Relaxed structures: Ru3Co

In Ru3Co, every Ru atom was replaced by Fe or Cu. Each began in the structure of Ru3Co, and the atoms and the lattice relaxed within its symmetry.

Ru3Co (Pmm2), spin-polarized, relaxed in PBEsol (VASP):
{"group": "Pmm2", "cell": {"a": 2.658, "b": 4.149, "c": 4.559}, "sites": [["Co", "1a", 0, 0, 0.8316], ["Ru", "1b", 0, 0.5, 0.1569], ["Ru", "1c", 0.5, 0, 0.3356], ["Ru", "1d", 0.5, 0.5, 0.6759]]}

Fe3Co (Pmm2), relaxed in PBEsol (VASP):
{"group": "Pmm2", "cell": {"a": 2.424, "b": 3.846, "c": 4.207}, "sites": [["Co", "1a", 0, 0, 0.8334], ["Fe", "1b", 0, 0.5, 0.1658], ["Fe", "1c", 0.5, 0, 0.3345], ["Fe", "1d", 0.5, 0.5, 0.6663]]}

Fe3Co (Pmm2), held on the lattice of Ru3Co, spin-polarized, relaxed in PBEsol (VASP):
{"group": "Pmm2", "cell": {"a": 2.658, "b": 4.149, "c": 4.559}, "sites": [["Co", "1a", 0, 0, 0.7501], ["Fe", "1b", 0, 0.5, 0.2499], ["Fe", "1c", 0.5, 0, 0.2501], ["Fe", "1d", 0.5, 0.5, 0.7498]]}
